Trigonal BaSrRuNbO6 from first principles

This crystal was derived from Sr2RuNbO6 (Fm-3m) by making a 2 + 2 superlattice of Sr and Ba (111) planes.

Method
The geometry is from r2SCAN (VASP, 520 eV cutoff) under symmetry constraints. Values from PBEsol (VASP) and the machine-learned potential SevenNet-l3i5 follow a separate relaxation.

Computing times, on virtual CPUs of a shared AMD EPYC server
Method | k-points | One run
r2SCAN (VASP) | 7×7×7 | not given
PBEsol (VASP) | 7×7×7 | not given
SevenNet-l3i5 | n/a | 1.4 s on 1 CPU
PBEsol+DMFT (w2dynamics) | 8×8×8 | 17 min on 16 CPUs
One run is the wall time to compute the 20-atom cell from scratch, at fixed geometry with those k-points, plus any analysis of its bands, orbitals and charges, which differs between methods. DMFT's k-points and times are for primitive cells, which can have fewer atoms, and one run covers its bands and all the iterations of its loop.

r2SCAN tends to overstate a metal's moments. r2SCAN often misses the gap of magnetic compounds like this one. The density of states is a broadened average over interpolated bands, and can be 20% or more from the value at the Fermi level itself. The spins were started parallel, and another order may lie lower.

Structure
The crystal is trigonal, R-3m (No. 166, hexagonal axes), with a = 5.685 Å, c = 27.802 Å. Its sites are O 18h (0.3395, 0.1698, 0.0404), 18h (0.5005, 0.0009, 0.1227); Ba 6c (0, 0, 0.1249); Sr 6c (0, 0, 0.3749); Nb 6c (0, 0, 0.2513); Ru 3a (0, 0, 0), 3b (0, 0, 1/2).

Properties
Property | r2SCAN | PBEsol | SevenNet-l3i5
Formation energy (eV/atom) | −2.737 | −2.568 | −2.349
Spin moment per atom (μB) | 0.10 | 0.10 | n/a
Volume per atom (Å³) | 12.97 | 12.68 | 13.52
Bulk modulus (GPa) | n/a | n/a | 168
Density of states within 0.4 eV of E_F (states/eV per atom) | 0.26 | 0.33 | n/a

It has no band gap in r2SCAN, and the states at the Fermi level are mainly Ru d and O p. Dynamical mean-field theory (PBEsol+DMFT in w2dynamics; U = 4.8 eV and J = 0.62 eV on Ru d; a static U of 8 eV on O p) describes the paramagnet at 600 K. Such results depend on U and J, and some true Mott insulators stay metals. The paramagnet is a metal whose quasiparticles are damped, so its mass enhancement is rough. It has a mass enhancement of 2.9 and unscreened d moments of up to 0.8 μB.

Stability
At 0 K, SevenNet-l3i5 finds it unstable, with imaginary vibration at the zone centre (down to 34i cm⁻¹).